Relaxed structures: Cd2InAl3O8

In Cd2InAl3O8, one Cd atom in 4 (site 2 of 2) was replaced by Ag or Au. All runs used one cell of 28 atoms, in which the atoms and the lattice relaxed.

Cd2InAl3O8 (Cm), relaxed in HSE06:
{"group": "Cm", "cell": {"a": 17.916, "b": 3.202, "c": 5.571, "beta": 96.57}, "sites": [["Al", "2a", 0.3256, 0, 0.1042], ["Al", "2a", 0.3258, 0.5, 0.6143], ["Al", "2a", 0.4863, 0.5, 0.9979], ["Cd", "2a", 0.1614, 0, 0.3808], ["Cd", "2a", 0.1634, 0.5, 0.8837], ["In", "2a", 0.4825, 0, 0.4956], ["O", "2a", 0.041, 0, 0.3207], ["O", "2a", 0.0435, 0.5, 0.8732], ["O", "2a", 0.222, 0, 0.0765], ["O", "2a", 0.2224, 0.5, 0.5678], ["O", "2a", 0.325, 0.5, 0.9432], ["O", "2a", 0.3342, 0, 0.4438], ["O", "2a", 0.4329, 0, 0.1172], ["O", "2a", 0.4336, 0.5, 0.6812]]}

Cd2InAl3O8 (Cm), relaxed in PBEsol:
{"group": "Cm", "cell": {"a": 17.967, "b": 3.198, "c": 5.579, "beta": 96.47}, "sites": [["Al", "2a", 0.3256, 0, 0.1045], ["Al", "2a", 0.3258, 0.5, 0.6138], ["Al", "2a", 0.4866, 0.5, 0.9977], ["Cd", "2a", 0.1609, 0, 0.3813], ["Cd", "2a", 0.1627, 0.5, 0.8834], ["In", "2a", 0.4831, 0, 0.4955], ["O", "2a", 0.0414, 0, 0.3198], ["O", "2a", 0.0434, 0.5, 0.8742], ["O", "2a", 0.222, 0, 0.077], ["O", "2a", 0.2224, 0.5, 0.5687], ["O", "2a", 0.3251, 0.5, 0.9429], ["O", "2a", 0.3343, 0, 0.4431], ["O", "2a", 0.4331, 0, 0.1165], ["O", "2a", 0.4335, 0.5, 0.6817]]}

Cd2InAl3O8 (Cm), relaxed in r2SCAN:
{"group": "Cm", "cell": {"a": 17.99, "b": 3.195, "c": 5.571, "beta": 96.58}, "sites": [["Al", "2a", 0.3256, 0, 0.1041], ["Al", "2a", 0.326, 0.5, 0.6141], ["Al", "2a", 0.4864, 0.5, 0.9984], ["Cd", "2a", 0.1608, 0, 0.3801], ["Cd", "2a", 0.1631, 0.5, 0.8821], ["In", "2a", 0.4824, 0, 0.4961], ["O", "2a", 0.0408, 0, 0.3206], ["O", "2a", 0.0434, 0.5, 0.8747], ["O", "2a", 0.2225, 0, 0.0771], ["O", "2a", 0.223, 0.5, 0.5672], ["O", "2a", 0.3249, 0.5, 0.9428], ["O", "2a", 0.3347, 0, 0.4433], ["O", "2a", 0.4329, 0, 0.1165], ["O", "2a", 0.4334, 0.5, 0.683]]}

Cd2InAl3O8 (Cm), relaxed in r2SCAN+D3(BJ):
{"group": "Cm", "cell": {"a": 17.954, "b": 3.183, "c": 5.555, "beta": 96.65}, "sites": [["Al", "2a", 0.0136, 0, 0.001], ["Al", "2a", 0.174, 0, 0.3861], ["Al", "2a", 0.1744, 0.5, 0.8959], ["Cd", "2a", 0.3371, 0, 0.1193], ["Cd", "2a", 0.3395, 0.5, 0.6207], ["In", "2a", 0.0176, 0.5, 0.5034], ["O", "2a", 0.0667, 0, 0.3165], ["O", "2a", 0.0672, 0.5, 0.8834], ["O", "2a", 0.1652, 0.5, 0.5569], ["O", "2a", 0.1752, 0, 0.0574], ["O", "2a", 0.2769, 0, 0.4334], ["O", "2a", 0.2776, 0.5, 0.9232], ["O", "2a", 0.4566, 0, 0.1242], ["O", "2a", 0.4592, 0.5, 0.6785]]}

Cd2InAl3O8 (Cm), relaxed in HISS:
{"group": "Cm", "cell": {"a": 17.818, "b": 3.189, "c": 5.543, "beta": 96.56}, "sites": [["Al", "2a", 0.0136, 0, 0.0021], ["Al", "2a", 0.1743, 0, 0.3858], ["Al", "2a", 0.1744, 0.5, 0.8958], ["Cd", "2a", 0.3363, 0, 0.116], ["Cd", "2a", 0.3386, 0.5, 0.6193], ["In", "2a", 0.0175, 0.5, 0.5043], ["O", "2a", 0.0662, 0, 0.3194], ["O", "2a", 0.0669, 0.5, 0.8822], ["O", "2a", 0.1659, 0.5, 0.5561], ["O", "2a", 0.1751, 0, 0.0569], ["O", "2a", 0.278, 0, 0.4326], ["O", "2a", 0.2782, 0.5, 0.9236], ["O", "2a", 0.4561, 0, 0.1278], ["O", "2a", 0.4589, 0.5, 0.6782]]}

Ag substituting for Cd (site 2 of 2) in Cd2InAl3O8 (Cm), 1 in 4, spin-polarized, relaxed in HSE06:
28
Lattice="-0.091 6.3631 -0.0069 -0.6067 3.1843 5.514 8.9847 -1.7202 0.158" pbc="T T T"
Al 0.177 3.098 0.068
Al 0.139 6.276 0.078
O 3.107 -0.052 0.334
O 3.097 3.165 0.361
Cd 5.987 0.014 0.681
Cd 5.923 3.192 0.655
O 8.105 -0.209 0.929
O 8.037 2.977 0.937
O 0.952 3.127 1.805
O 0.921 6.294 1.801
Al 2.819 3.142 2.171
Al 2.833 6.32 2.157
O 4.651 3.148 2.44
O 4.633 6.361 2.398
In -0.096 7.872 2.837
In -0.058 4.7 2.851
O 2.605 1.549 3.1
O 2.586 4.73 3.11
Ag 5.836 1.806 3.431
Cd 5.668 4.851 3.427
O 7.826 1.34 4.008
O 7.739 4.55 3.966
O 0.644 4.731 4.926
O 0.584 7.866 4.924
Al 2.492 7.918 4.945
Al 2.567 4.738 4.975
O 4.387 7.939 5.037
O 4.401 4.755 5.124

Ag substituting for Cd (site 2 of 2) in Cd2InAl3O8 (Cm), 1 in 4, spin-polarized, relaxed in PBEsol:
28
Lattice="-0.0866 6.3517 -0.0096 -0.6133 3.1757 5.521 9.0094 -1.7106 0.1472" pbc="T T T"
Al 0.171 3.102 0.061
Al 0.143 6.271 0.069
O 3.118 -0.049 0.343
O 3.094 3.154 0.358
Cd 6.009 -0.007 0.685
Cd 5.954 3.182 0.663
O 8.133 -0.2 0.903
O 8.072 2.982 0.904
O 0.955 3.127 1.8
O 0.93 6.284 1.797
Al 2.82 3.139 2.173
Al 2.843 6.314 2.163
O 4.652 3.146 2.428
O 4.656 6.367 2.414
In -0.081 4.695 2.843
In -0.102 7.86 2.831
O 2.607 1.55 3.106
O 2.596 4.727 3.114
Ag 5.876 1.818 3.404
Cd 5.683 4.833 3.43
O 7.832 1.341 3.998
O 7.754 4.554 3.956
O 0.641 4.716 4.925
O 0.588 7.859 4.925
Al 2.574 4.726 4.977
Al 2.513 7.902 4.95
O 4.397 7.905 5.045
O 4.414 4.735 5.132

Ag substituting for Cd (site 2 of 2) in Cd2InAl3O8 (Cm), 1 in 4, spin-polarized, relaxed in r2SCAN:
28
Lattice="-0.1021 6.3464 -0.0114 -0.609 3.173 5.5132 9.0176 -1.731 0.1675" pbc="T T T"
Al 0.169 3.084 0.07
Al 0.128 6.252 0.077
O 3.12 -0.054 0.341
O 3.096 3.15 0.362
Cd 6.012 0.009 0.683
Cd 5.948 3.183 0.66
O 8.135 -0.239 0.938
O 8.066 2.94 0.939
O 0.955 3.111 1.8
O 0.919 6.269 1.795
Al 2.821 3.131 2.173
Al 2.831 6.301 2.158
O 4.65 3.146 2.434
O 4.633 6.351 2.404
In -0.107 7.841 2.836
In -0.069 4.677 2.851
O 2.609 1.542 3.104
O 2.583 4.715 3.112
Ag 5.877 1.811 3.414
Cd 5.694 4.843 3.424
O 7.849 1.306 4.025
O 7.76 4.51 3.982
O 0.643 4.706 4.931
O 0.58 7.839 4.926
Al 2.497 7.891 4.944
Al 2.574 4.718 4.975
O 4.383 7.903 5.036
O 4.409 4.735 5.117

Ag substituting for Cd (site 2 of 2) in Cd2InAl3O8 (Cm), 1 in 4, spin-polarized, relaxed in r2SCAN+D3(BJ):
28
Lattice="-0.1193 6.3209 -0.0137 -0.6055 3.16 5.4979 8.9876 -1.7489 0.1839" pbc="T T T"
Al 0.156 3.059 0.078
Al 0.107 6.214 0.083
O 3.112 -0.06 0.346
O 3.076 3.132 0.364
Cd 5.994 0.013 0.678
Cd 5.921 3.175 0.657
O 8.1 -0.283 0.964
O 8.024 2.884 0.963
O 0.945 3.088 1.8
O 0.9 6.231 1.794
Al 2.808 3.113 2.17
Al 2.807 6.271 2.155
O 4.63 3.133 2.429
O 4.605 6.329 2.398
In -0.123 7.796 2.835
In -0.08 4.644 2.851
O 2.597 1.53 3.101
O 2.565 4.691 3.107
Ag 5.864 1.808 3.399
Cd 5.675 4.83 3.409
O 7.807 1.256 4.04
O 7.717 4.45 3.999
O 0.633 4.673 4.923
O 0.563 7.799 4.918
Al 2.478 7.853 4.932
Al 2.562 4.694 4.964
O 4.357 7.869 5.016
O 4.392 4.715 5.099

Ag substituting for Cd (site 2 of 2) in Cd2InAl3O8 (Cm), 1 in 4, spin-polarized, relaxed in HISS:
28
Lattice="-0.1037 6.3404 -0.0085 -0.6038 3.1727 5.4886 8.92 -1.7329 0.1658" pbc="T T T"
Al 0.166 3.078 0.074
Al 0.121 6.242 0.082
O 3.088 -0.056 0.335
O 3.068 3.148 0.359
Cd 5.864 3.188 0.644
Cd 5.941 0.019 0.672
O 8.036 -0.238 0.946
O 7.959 2.933 0.955
O 0.935 3.108 1.806
O 0.896 6.264 1.8
Al 2.804 6.295 2.148
Al 2.8 3.126 2.162
O 4.625 3.131 2.433
O 4.596 6.337 2.386
In -0.062 4.674 2.842
In -0.107 7.835 2.829
O 2.586 1.539 3.087
O 2.563 4.709 3.094
Ag 5.784 1.796 3.41
Cd 5.619 4.833 3.407
O 7.752 1.303 4
O 7.671 4.502 3.955
O 0.629 4.702 4.902
O 0.563 7.832 4.901
Al 2.471 7.885 4.924
Al 2.543 4.717 4.953
O 4.356 7.915 5.007
O 4.37 4.738 5.099

Au substituting for Cd (site 2 of 2) in Cd2InAl3O8 (Cm), 1 in 4, spin-polarized, relaxed in HSE06 (doubtful: two programs disagree under PBEsol):
28
Lattice="0.0552 6.3617 0.0179 -0.5096 3.1907 5.529 8.9515 -1.5124 0.1912" pbc="T T T"
Al 0.215 0.065 0.111
Al 0.249 3.249 0.103
O 3.13 3.229 0.34
O 3.153 -0.013 0.369
Cd 5.965 -0.021 0.669
Cd 6.016 3.147 0.722
O 8.089 0.146 0.998
O 8.14 3.337 1
O 1.032 3.239 1.831
O 1.068 6.426 1.835
Al 2.957 3.233 2.177
Al 2.928 6.407 2.202
O 4.738 3.23 2.413
O 4.742 6.409 2.484
In 0.029 1.66 2.866
In 0.094 4.843 2.885
O 2.648 1.64 3.107
O 2.676 4.82 3.141
Au 5.996 1.207 3.445
Cd 5.818 4.658 3.473
O 7.831 1.821 4.091
O 7.902 4.912 4.051
O 0.776 8.032 4.945
O 0.772 4.804 4.98
Al 2.697 4.804 5.007
Al 2.699 7.988 4.966
O 4.623 7.971 5.038
O 4.529 4.792 5.155

Au substituting for Cd (site 2 of 2) in Cd2InAl3O8 (Cm), 1 in 4, spin-polarized, relaxed in PBEsol (doubtful: two programs disagree under PBEsol):
28
Lattice="0.0551 6.3513 0.0173 -0.5243 3.185 5.5356 8.9799 -1.5103 0.1704" pbc="T T T"
Al 0.212 0.061 0.098
Al 0.248 3.241 0.091
O 3.14 3.225 0.344
O 3.155 -0.007 0.37
Cd 5.996 -0.01 0.685
Cd 6.04 3.166 0.719
O 8.125 0.141 0.948
O 8.168 3.326 0.959
O 1.036 3.229 1.822
O 1.066 6.417 1.827
Al 2.963 3.222 2.182
Al 2.919 6.397 2.204
O 4.759 3.198 2.427
O 4.736 6.388 2.479
In -0.003 1.66 2.858
In 0.077 4.832 2.873
O 2.65 1.636 3.113
O 2.68 4.806 3.142
Au 6.015 1.189 3.416
Cd 5.834 4.648 3.477
O 7.913 4.899 4.026
O 7.836 1.823 4.067
O 0.768 8.019 4.944
O 0.765 4.796 4.976
Al 2.698 4.797 5.009
Al 2.706 7.977 4.971
O 4.623 7.981 5.046
O 4.536 4.792 5.16

Au substituting for Cd (site 2 of 2) in Cd2InAl3O8 (Cm), 1 in 4, spin-polarized, relaxed in r2SCAN (doubtful: two programs disagree under PBEsol):
28
Lattice="0.0568 6.3457 0.0203 -0.5098 3.1846 5.5307 8.9877 -1.5065 0.1925" pbc="T T T"
Al 0.215 0.066 0.111
Al 0.251 3.24 0.104
O 3.145 3.22 0.346
O 3.163 -0.012 0.373
Cd 5.998 -0.018 0.677
Cd 6.046 3.144 0.724
O 8.13 0.149 0.99
O 8.176 3.336 1
O 1.042 3.231 1.825
O 1.078 6.415 1.833
Al 2.967 3.224 2.181
Al 2.935 6.394 2.208
O 4.75 3.215 2.42
O 4.749 6.389 2.486
In 0.022 1.661 2.867
In 0.099 4.833 2.886
O 2.655 1.638 3.113
O 2.684 4.807 3.145
Au 6.03 1.198 3.434
Cd 5.858 4.64 3.473
O 7.866 1.824 4.096
O 7.939 4.903 4.062
O 0.782 4.794 4.985
Al 2.713 4.794 5.01
O 0.784 8.015 4.955
Al 2.712 7.97 4.973
O 4.629 7.963 5.045
O 4.546 4.784 5.151

Au substituting for Cd (site 2 of 2) in Cd2InAl3O8 (Cm), 1 in 4, spin-polarized, relaxed in r2SCAN+D3(BJ):
28
Lattice="0.0658 6.3216 0.0219 -0.4959 3.1731 5.5168 8.954 -1.4878 0.2038" pbc="T T T"
Al 0.213 0.074 0.116
Al 0.252 3.235 0.111
O 3.14 3.21 0.349
O 3.155 -0.009 0.377
Cd 5.981 -0.021 0.675
Cd 6.032 3.129 0.722
O 8.1 0.172 1.006
O 8.15 3.344 1.019
O 1.046 3.224 1.825
O 1.085 6.397 1.834
Al 2.964 3.215 2.179
Al 2.938 6.373 2.207
O 4.743 3.201 2.418
O 4.748 6.365 2.483
In 0.024 1.662 2.867
In 0.109 4.821 2.886
O 2.651 1.634 3.109
O 2.683 4.792 3.142
Au 6.018 1.197 3.425
Cd 5.858 4.619 3.461
O 7.837 1.842 4.105
O 7.919 4.906 4.074
O 0.798 7.992 4.949
O 0.791 4.781 4.978
Al 2.719 4.778 5
Al 2.721 7.944 4.964
O 4.633 7.934 5.032
O 4.547 4.767 5.134

Au substituting for Cd (site 2 of 2) in Cd2InAl3O8 (Cm), 1 in 4, spin-polarized, relaxed in HISS:
28
Lattice="0.0642 6.3404 0.0212 -0.4973 3.1821 5.5048 8.8878 -1.494 0.1961" pbc="T T T"
Al 0.211 0.072 0.113
Al 0.248 3.245 0.109
O 3.116 3.22 0.343
O 3.133 -0.01 0.365
Cd 5.917 -0.03 0.655
Cd 5.975 3.131 0.72
O 8.022 0.169 1.016
O 8.079 3.347 1.013
O 1.025 3.235 1.832
O 1.068 6.408 1.836
Al 2.945 3.224 2.171
Al 2.927 6.387 2.195
O 4.717 3.227 2.407
O 4.733 6.392 2.475
In 0.046 1.659 2.859
In 0.101 4.833 2.878
O 2.635 1.636 3.094
O 2.669 4.807 3.13
Au 5.953 1.223 3.432
Cd 5.789 4.652 3.456
O 7.854 4.92 4.039
O 7.778 1.837 4.078
O 0.784 8.011 4.927
Al 2.705 7.964 4.95
O 0.772 4.798 4.96
Al 2.689 4.793 4.988
O 4.617 7.938 5.014
O 4.515 4.778 5.133
